Relaxed structures: PdAuCu3

Films of PdAuCu3 with (001) faces were cut to different thicknesses. Each has the bulk's composition, and bare surfaces. Indices refer to the conventional cell of the ordered crystal (C2/c). The in-plane lattice was held at the bulk's, and all atoms relaxed.

The (001) surface of PdAuCu3 (C2/c), 4.3 Å film, relaxed in r2SCAN (VASP):
10
Lattice="7.2303 0.0147 0 -1.3992 4.2602 0 0 0 15.1688" pbc="T T F"
Au 4.358 2.295 6.389
Cu 6.387 0.573 6.541
Pd 1.666 1.405 6.526
Cu -0.318 3.088 6.565
Cu 2.304 3.957 6.558
Pd 4.879 0.695 8.643
Cu 0.158 1.528 8.627
Cu 2.842 2.403 8.611
Cu 5.464 3.273 8.604
Au 0.788 4.066 8.78

The (001) surface of PdAuCu3 (C2/c), 4.3 Å film, relaxed in PBEsol (VASP):
10
Lattice="7.1605 0.0012 0 -1.3936 4.2433 0 0 0 15.1688" pbc="T T F"
Au 4.309 2.263 6.406
Cu 6.321 0.546 6.543
Pd 1.652 1.386 6.536
Cu -0.315 3.066 6.566
Cu 2.272 3.923 6.555
Pd 4.826 0.693 8.633
Cu 0.157 1.533 8.626
Cu 2.812 2.399 8.614
Cu 5.4 3.256 8.603
Au 0.775 4.059 8.763

The (001) surface of PdAuCu3 (C2/c), 6.5 Å film, relaxed in r2SCAN (VASP):
15
Lattice="7.2303 0.0147 0 -1.3992 4.2602 0 0 0 17.3376" pbc="T T F"
Au 4.348 2.299 6.443
Pd 1.655 1.416 6.507
Cu -0.346 3.079 6.537
Cu 2.315 3.961 6.512
Cu 6.392 0.578 6.551
Pd 4.886 0.689 8.669
Cu 0.17 1.5 8.669
Cu 2.841 2.378 8.669
Cu 5.491 3.248 8.669
Au 0.799 4.067 8.669
Cu 3.356 0.79 10.825
Cu 6.033 1.672 10.786
Pd 1.316 2.449 10.831
Cu -0.708 4.183 10.801
Au 4.008 3.334 10.895

The (001) surface of PdAuCu3 (C2/c), 6.5 Å film, relaxed in PBEsol (VASP):
15
Lattice="7.1605 0.0012 0 -1.3936 4.2433 0 0 0 17.3376" pbc="T T F"
Pd 1.645 1.392 6.519
Au 4.304 2.261 6.463
Cu -0.335 3.053 6.547
Cu 2.289 3.924 6.517
Cu 6.326 0.545 6.563
Pd 4.834 0.676 8.669
Cu 0.171 1.495 8.669
Cu 2.809 2.361 8.669
Cu 5.429 3.222 8.669
Au 0.787 4.048 8.669
Cu 3.317 0.794 10.821
Cu 5.958 1.666 10.774
Pd 1.297 2.452 10.819
Cu -0.706 4.183 10.79
Au 3.953 3.328 10.875

The (001) surface of PdAuCu3 (C2/c), 8.7 Å film, relaxed in r2SCAN (VASP):
20
Lattice="7.2303 0.0147 0 -1.3992 4.2602 0 0 0 19.5063" pbc="T T F"
Au 4.358 2.304 6.417
Pd 1.656 1.418 6.503
Cu -0.332 3.09 6.546
Cu 2.315 3.969 6.515
Cu 6.389 0.582 6.554
Cu 2.833 2.407 8.615
Cu 5.5 3.281 8.647
Pd 4.874 0.723 8.678
Cu 0.157 1.518 8.666
Au 0.797 4.091 8.697
Cu 6.045 1.625 10.841
Pd 1.329 2.421 10.829
Au 4.007 3.313 10.809
Cu 3.37 0.737 10.892
Cu -0.696 4.122 10.86
Cu 6.535 0.053 12.961
Pd 4.546 1.726 13.004
Cu -0.186 2.562 12.952
Cu 2.489 3.435 12.991
Au 1.844 0.84 13.089

The (001) surface of PdAuCu3 (C2/c), 8.7 Å film, relaxed in PBEsol (VASP):
20
Lattice="7.1605 0.0012 0 -1.3936 4.2433 0 0 0 19.5063" pbc="T T F"
Au 4.312 2.254 6.446
Pd 1.645 1.384 6.521
Cu 2.288 3.92 6.528
Cu 6.325 0.538 6.569
Cu -0.326 3.052 6.556
Cu 2.804 2.374 8.632
Pd 4.827 0.694 8.679
Cu 0.162 1.498 8.675
Cu 5.436 3.237 8.655
Au 0.786 4.055 8.696
Cu 5.975 1.62 10.831
Pd 1.31 2.424 10.828
Au 3.958 3.306 10.81
Cu 3.333 0.743 10.874
Cu -0.693 4.124 10.851
Cu -0.188 2.579 12.938
Cu 6.463 0.066 12.951
Pd 4.491 1.733 12.985
Cu 2.456 3.441 12.979
Au 1.825 0.863 13.06
